Relaxed structures: Y5SbBi4

Films of Y5SbBi4 with (100) faces were cut to different thicknesses. Each has the bulk's composition, and bare surfaces. Indices refer to the conventional cell of the ordered crystal (Immm). On the cubic axes of the simpler crystal in which Sb and Bi aren't told apart, (100) is of the type {110}. The in-plane lattice was held at the bulk's, and all atoms relaxed.

The (100) surface of Y5SbBi4 (Immm), 4.4 Å film, relaxed in r2SCAN:
20
Lattice="22.2701 0 0 0 6.2997 0 0 0 15.1961" pbc="T T F"
Bi 2.229 0 6.217
Bi 6.691 0 6.229
Bi 15.579 0 6.229
Bi 20.041 0 6.217
Sb 11.135 0 6.366
Y 2.228 3.15 6.889
Y 6.68 3.15 6.914
Y 11.135 3.15 6.92
Y 15.59 3.15 6.914
Y 20.043 3.15 6.889
Y 0 0 8.276
Y 4.455 0 8.282
Y 8.908 0 8.307
Y 13.363 0 8.307
Y 17.815 0 8.282
Sb 0 3.15 8.83
Bi 4.444 3.15 8.968
Bi 8.906 3.15 8.979
Bi 13.364 3.15 8.979
Bi 17.826 3.15 8.968

The (100) surface of Y5SbBi4 (Immm), 4.4 Å film, relaxed in PBEsol:
20
Lattice="21.982 0 0 0 6.2125 0 0 0 15.1961" pbc="T T F"
Bi 2.198 0 6.231
Bi 6.6 0 6.23
Bi 15.382 0 6.23
Bi 19.784 0 6.231
Sb 10.991 0 6.367
Y 2.2 3.106 6.884
Y 6.591 3.106 6.897
Y 10.991 3.106 6.896
Y 15.391 3.106 6.897
Y 19.782 3.106 6.884
Y 0 0 8.3
Y 4.4 0 8.299
Y 8.791 0 8.312
Y 13.191 0 8.312
Y 17.582 0 8.299
Sb 0 3.106 8.829
Bi 4.391 3.106 8.967
Bi 8.793 3.106 8.965
Bi 13.189 3.106 8.965
Bi 17.591 3.106 8.967

The (100) surface of Y5SbBi4 (Immm), 6.6 Å film, relaxed in r2SCAN:
30
Lattice="22.2701 0 0 0 6.2997 0 0 0 17.3923" pbc="T T F"
Bi 2.202 0 6.276
Bi 6.657 0 6.288
Bi 15.613 0 6.288
Bi 20.069 0 6.276
Sb 11.135 0 6.395
Y 2.17 3.15 6.646
Y 6.651 3.15 6.634
Y 11.135 3.15 6.638
Y 15.619 3.15 6.634
Y 20.1 3.15 6.646
Y 0 0 8.696
Y 4.433 0 8.696
Y 8.938 0 8.696
Y 13.332 0 8.696
Y 17.838 0 8.696
Sb 0 3.15 8.696
Bi 4.421 3.15 8.696
Bi 8.891 3.15 8.696
Bi 13.379 3.15 8.696
Bi 17.849 3.15 8.696
Y 2.17 3.15 10.746
Y 20.1 3.15 10.746
Y 6.651 3.15 10.758
Y 11.135 3.15 10.754
Y 15.619 3.15 10.758
Sb 11.135 0 10.997
Bi 2.202 0 11.116
Bi 6.657 0 11.104
Bi 15.613 0 11.104
Bi 20.069 0 11.116

The (100) surface of Y5SbBi4 (Immm), 6.6 Å film, relaxed in PBEsol:
30
Lattice="21.982 0 0 0 6.2125 0 0 0 17.3923" pbc="T T F"
Bi 2.153 0 6.272
Bi 6.535 0 6.31
Bi 15.447 0 6.31
Bi 19.829 0 6.272
Sb 10.991 0 6.432
Y 6.541 3.106 6.649
Y 15.441 3.106 6.649
Y 2.125 3.106 6.651
Y 10.991 3.106 6.662
Y 19.857 3.106 6.651
Y 0 0 8.696
Y 4.35 0 8.696
Y 8.81 0 8.696
Y 13.172 0 8.696
Y 17.632 0 8.696
Sb 0 3.106 8.696
Bi 4.338 3.106 8.696
Bi 8.759 3.106 8.696
Bi 13.223 3.106 8.696
Bi 17.644 3.106 8.696
Y 2.125 3.106 10.742
Y 6.541 3.106 10.743
Y 10.991 3.106 10.73
Y 15.441 3.106 10.743
Y 19.857 3.106 10.742
Sb 10.991 0 10.96
Bi 2.153 0 11.12
Bi 6.535 0 11.082
Bi 15.447 0 11.082
Bi 19.829 0 11.12

The (100) surface of Y5SbBi4 (Immm), 8.8 Å film, relaxed in r2SCAN:
40
Lattice="22.2701 0 0 0 6.2997 0 0 0 19.5884" pbc="T T F"
Bi 6.677 0 6.236
Bi 15.593 0 6.236
Bi 2.203 0 6.255
Sb 11.135 0 6.315
Bi 20.067 0 6.255
Y 6.657 3.15 6.729
Y 11.135 3.15 6.711
Y 15.613 3.15 6.729
Y 2.183 3.15 6.788
Y 20.087 3.15 6.788
Y 8.942 0 8.445
Y 13.328 0 8.445
Y 0 0 8.504
Y 4.451 0 8.46
Y 17.819 0 8.46
Sb 0 3.15 8.811
Bi 4.446 3.15 8.794
Bi 8.905 3.15 8.756
Bi 13.365 3.15 8.756
Bi 17.824 3.15 8.794
Bi 2.23 0 10.832
Bi 6.689 0 10.795
Sb 11.135 0 10.777
Bi 15.581 0 10.795
Bi 20.04 0 10.832
Y 2.193 3.15 11.144
Y 6.684 3.15 11.128
Y 11.135 3.15 11.084
Y 15.586 3.15 11.128
Y 20.077 3.15 11.144
Y 8.952 0 12.8
Y 13.318 0 12.8
Y 0 0 12.877
Y 4.478 0 12.859
Y 17.792 0 12.859
Sb 0 3.15 13.274
Bi 8.932 3.15 13.334
Bi 13.338 3.15 13.334
Bi 4.458 3.15 13.353
Bi 17.812 3.15 13.353

The (100) surface of Y5SbBi4 (Immm), 8.8 Å film, relaxed in PBEsol:
40
Lattice="21.982 0 0 0 6.2125 0 0 0 19.5884" pbc="T T F"
Bi 6.543 0 6.25
Bi 15.439 0 6.25
Bi 2.142 0 6.288
Sb 10.991 0 6.308
Bi 19.84 0 6.288
Y 10.991 3.106 6.709
Y 6.531 3.106 6.755
Y 15.451 3.106 6.755
Y 2.127 3.106 6.856
Y 19.855 3.106 6.856
Y 8.822 0 8.44
Y 13.16 0 8.44
Y 4.372 0 8.51
Y 17.61 0 8.51
Y 0 0 8.59
Bi 8.782 3.106 8.746
Bi 13.2 3.106 8.746
Bi 4.375 3.106 8.847
Bi 17.607 3.106 8.847
Sb 0 3.106 8.9
Bi 6.616 0 10.742
Sb 10.991 0 10.689
Bi 15.366 0 10.742
Bi 2.209 0 10.842
Bi 19.773 0 10.842
Y 10.991 3.106 10.999
Y 2.169 3.106 11.149
Y 6.619 3.106 11.078
Y 15.363 3.106 11.078
Y 19.813 3.106 11.149
Y 8.864 0 12.733
Y 13.118 0 12.733
Y 4.46 0 12.833
Y 17.522 0 12.833
Y 0 0 12.88
Sb 0 3.106 13.28
Bi 4.448 3.106 13.339
Bi 8.849 3.106 13.301
Bi 13.133 3.106 13.301
Bi 17.534 3.106 13.339
